Trigonal BaGaAs from first principles

This crystal was built from BaGaSb (P3m1) by replacing Sb by As.

How was it computed?
Structure relaxed by r2SCAN in the program VASP. Also run on that structure: the hybrid HSE06 (VASP). Relaxed separately: PBEsol (VASP).

Computing times, on virtual CPUs of a shared Intel Xeon server
Method | k-points | One run
r2SCAN (VASP) | 7×7×5 | not given
PBEsol (VASP) | 7×7×5 | not given
MS2 (GPAW) | 7×7×5 | 81 s on 2 CPUs
mTASK (VASP) | 7×7×5 | not given
HSE06 (VASP) | 4×4×3 | not given
HSE12s (VASP) | 4×4×3 | not given
One run is the wall time to compute the 3-atom cell from scratch, at fixed geometry with those k-points, plus any analysis of its bands, orbitals and charges, which differs between methods.

The thermal expansion is from quasi-harmonic theory to first order, for the perfect crystal. Against 74 measured crystals, r2SCAN's mean coefficient was typically 10% off, and one time in ten 30% or more. PBEsol's was no worse, at 9% and 21%. The phonons were computed in supercells, with k-meshes of their own. The learned potential's expansion is only a rough guide: typically 10% off PBEsol's, and at times a third or more. The heat capacity is that of harmonic phonons and any free electrons at the static lattice, with the work of expansion. Against 65 measured crystals, the heat capacity in r2SCAN or PBEsol was typically 1.5% off, and one time in ten 5% or more.

Where are the atoms?
Trigonal, P3m1 (No. 156), with a = 4.348 Å, c = 5.250 Å
Ga 1b (1/3, 2/3, 0.383)
As 1c (2/3, 1/3, 0.563)
Ba 1a (0, 0, 0.981)

What does the calculation predict?
Property | r2SCAN | HSE06 | PBEsol
Band gap (eV) | 0.35 | 0.50 | 0.11
Formation energy (eV/atom) | −0.877 | n/a | −0.753
Volume per atom (Å³) | 28.64 | n/a | 27.54
Mean linear thermal expansion coefficient at 300 K (10⁻⁶/K) | 16.2 | n/a | 16.2
Heat capacity at constant pressure at 300 K (J/(K·mol of atoms)) | 24.8 | n/a | 24.8

In r2SCAN the gap is indirect; the valence edge is mainly As p and Ga s.

What is known of its stability?
At 0 K, r2SCAN finds no imaginary vibration at the zone centre.